Tetragonal YOBiS2 from first principles

This crystal was built from LaOBiS2 (P4/nmm) by replacing La by Y.

Method
PBE+D3(BJ): plane-wave DFT (VASP), gave the structure
HSE06: hybrid DFT (our DFT code), at the PBE+D3(BJ) geometry
MACE-MPA-0+D3(BJ): machine-learned potential, relaxed for itself

Computing times, on virtual CPUs of a shared Intel Xeon (Granite Rapids) server
Method | k-points | One run
PBE+D3(BJ) (VASP) | 7×7×2 | not given
r2SCAN+D3(BJ) (our DFT code) | 7×7×2 | 58 s on 2 CPUs
HSE06 (our DFT code) | 4×4×1 | 1.8 min on 1 CPU
MACE-MPA-0+D3(BJ) | n/a | under 1 s on 1 CPU
One run is the wall time to compute the 10-atom cell from scratch, at fixed geometry with those k-points, plus any analysis of its bands, orbitals and charges, which differs between methods.

Spin-orbit coupling is left out of the properties listed below, though the crystal holds Bi. The formation energy's elemental references include the S8 molecule. A review of the runs doubts the band gap from PBE+D3(BJ) (VASP), r2SCAN+D3(BJ) (our DFT code) and HSE06 (our DFT code), as the k-points may have missed a band edge, or a crossing of bands.

Structure
The crystal is tetragonal (P4/nmm). Its primitive cell in extended XYZ format, in Å:
10
Lattice="3.8953 0 0 0 3.8953 0 0 0 13.8717" pbc="T T T"
O 0 0 6.936
O 1.948 1.948 6.936
S 1.948 0 12.432
S 0 1.948 1.44
S 0 1.948 9.484
S 1.948 0 4.388
Y 1.948 0 8.054
Y 0 1.948 5.818
Bi 0 1.948 12.001
Bi 1.948 0 1.871

Y has 4 O at 2.25 Å; Bi has 5 S at 2.52 to 2.79 Å.

Stability
At 0 K, PBE+D3(BJ) finds no imaginary vibration at the zone centre.

Properties
Band gap (eV): PBE+D3(BJ) gives 0.84, HSE06 gives 1.22
Formation energy (eV/atom): PBE+D3(BJ) gives −1.855, MACE-MPA-0+D3(BJ) gives −1.891
Volume per atom (Å³): PBE+D3(BJ) gives 21.05, MACE-MPA-0+D3(BJ) gives 21.09
Bulk modulus (GPa): PBE+D3(BJ) gives 72, MACE-MPA-0+D3(BJ) gives 76
Shear modulus (GPa): PBE+D3(BJ) gives 32, MACE-MPA-0+D3(BJ) gives 33
Debye temperature from elasticity (K): PBE+D3(BJ) gives 279, MACE-MPA-0+D3(BJ) gives 283

In PBE+D3(BJ) the gap is direct; the valence edge is mainly S p and Bi s; the conduction edge is mainly Bi p.